Relaxed structures: Sr2ZrTiO6

Shear strain was applied to Sr2ZrTiO6 between [100] and [001]. The strain is the decrease of the right angle between them, in hundredths of a radian. Only the atoms relaxed in the strained cells.

Sr2ZrTiO6 (I4/m), +1.8% shear strain between [100] and [001], relaxed in PBEsol (VASP):
{"group": "P-1", "cell": {"a": 5.618, "b": 5.619, "c": 5.632, "alpha": 119.07, "beta": 119.92, "gamma": 90.0}, "sites": [["O", "2i", 0.2199, 0.3053, 0.0099], ["O", "2i", 0.2331, 0.2732, 0.5138], ["O", "2i", 0.3172, 0.8018, 0.0347], ["Sr", "2i", 0.2473, 0.745, 0.4986], ["Ti", "1e", 0.5, 0.5, 0], ["Zr", "1a", 0, 0, 0]]}

Sr2ZrTiO6 (I4/m), +3.6% shear strain between [100] and [001], relaxed in PBEsol (VASP):
{"group": "P-1", "cell": {"a": 5.596, "b": 5.596, "c": 5.619, "alpha": 61.57, "beta": 61.57, "gamma": 60.27}, "sites": [["O", "2i", 0.2081, 0.7754, 0.307], ["O", "2i", 0.278, 0.6809, 0.8033], ["O", "2i", 0.2866, 0.2269, 0.7257], ["Sr", "2i", 0.2502, 0.2484, 0.2565], ["Ti", "1h", 0.5, 0.5, 0.5], ["Zr", "1a", 0, 0, 0]]}

Sr2ZrTiO6 (I4/m), +5.4% shear strain between [100] and [001], relaxed in PBEsol (VASP):
{"group": "P-1", "cell": {"a": 5.56, "b": 5.56, "c": 5.621, "alpha": 62.21, "beta": 62.21, "gamma": 60.7}, "sites": [["O", "2i", 0.2063, 0.7705, 0.3086], ["O", "2i", 0.2747, 0.6802, 0.8037], ["O", "2i", 0.2914, 0.222, 0.726], ["Sr", "2i", 0.249, 0.2496, 0.2577], ["Ti", "1h", 0.5, 0.5, 0.5], ["Zr", "1a", 0, 0, 0]]}
